Sr3CoPtO6 (Cc)

The starting structure is that of Sr3CuPtO6 (C2/c), with Cu replaced by Co.

VASP relaxed the atoms and the lattice in PBE+U, with PBE PAW potentials (O, Co, Sr_sv, Pt), a 520 eV cutoff, Gaussian smearing of 0.05 eV, U = 3.32 eV on Co d and 4×4×4 k-points along the computed cell's own vectors. r2SCAN was run once at that geometry, with no U, from the same starting spins. The spins are collinear and spin–orbit coupling is left out, so no moment has an orbital part. An atom's moment is the part within a sphere round it, so the atoms' moments needn't add up to the cell's. In a test, such moments on V to Ni lay typically 0.2 to 0.4 μB from measured ordered moments. In a test, a search of spin orders like the one below ended with antiparallel spins for three in four known antiferromagnets, and with parallel ones for seven in eight ferromagnets.

Computing times, on virtual CPUs of a shared Intel Xeon server
Method | k-points | Work | Runs | Total CPU time
PBE+U (VASP) | 4×4×4 | 1 cell of 22 atoms, relaxed | 9 | 11 h
r2SCAN (VASP) | 4×4×4 | 1 cell of 22 atoms, fixed geometry | 1 | 1.8 h
A total includes any relaxation, mostly from another method's geometry, and further runs for band edges, spin states, other properties or references, whose cells and meshes can differ.

The relaxed crystal lies within 0.1 Å of the higher symmetry C2/c. In a test of crystals so near a higher symmetry, about one in twenty had stopped over 1 meV per atom short of its minimum. The PBE+U formation energy is against the pure elements, each relaxed by the same method but with no U on Co. It includes the fitted corrections of Wang et al. (2021) that the Materials Project uses: −0.687 eV for each O and −1.638 eV for each Co. In a test on known compounds, such values lay typically 0.05 eV per atom from measured enthalpies, and over 0.18 in one case of ten. It doesn't show whether the crystal is stable against other compounds.

The crystal is monoclinic, Cc (No. 9), with a = 9.421 Å, b = 9.695 Å, c = 6.744 Å, β = 92.2°. These and the sites are of the conventional cell, and the computed one has 22 atoms.

Element | Site | Position | Spin moment in PBE+U (μB) | Spin moment in r2SCAN (μB)
O | 4a | 0.4403, 0.1545, 0.9644 | 0.04 | 0.06
O | 4a | 0.0580, 0.3451, 0.0350 | 0.04 | 0.05
O | 4a | 0.1260, 0.0869, 0.9057 | 0.03 | 0.04
O | 4a | 0.3726, 0.4122, 0.0943 | 0.04 | 0.05
O | 4a | 0.2754, 0.1840, 0.2862 | 0.04 | 0.04
O | 4a | 0.2212, 0.6844, 0.2125 | 0.04 | 0.05
Co | 4a | 0.0009, 0.7466, 0.2458 | 2.69 | 2.65
Sr | 4a | 0.4994, 0.6122, 0.2481 | 0.00 | 0.00
Sr | 4a | 0.1824, 0.4308, 0.3854 | 0.00 | 0.00
Sr | 4a | 0.3166, 0.0689, 0.6122 | 0.00 | 0.00
Pt | 4a | 0.2489, 0.2498, 0.9996 | 0.00 | 0.00

Property | Method and value
Net spin moment of the 22-atom cell | PBE+U gives 6.00 μB, r2SCAN gives 6.00 μB
Formation energy | PBE+U gives −2.326 eV/atom
Volume | PBE+U gives 13.99 Å³ per atom

In PBE+U the state given has parallel spins, and a gap at the computed k-points. Its spins started with sizes of 4 μB on Co. The crystal was first relaxed from a start with parallel spins, and one other pattern of signs was then tried at that geometry. The first state was taken further. The other had antiparallel spins that cancel, and lay 20 meV per atom of Co above it. An order that wasn't tried may lie lower. While the symmetry was kept, the lowest of these states had partly filled d levels and no gap. So it was relaxed again with no symmetry, which lets the d orbitals fill otherwise. That lowered it by 74 meV per atom, and gave the structure and values here. The orders weren't compared again. Any distortions of under 0.02 Å were then averaged out. The crystal started in the space group C2/c and ended in Cc. That change may belong to this one state at 0 K, and need not be seen in a sample.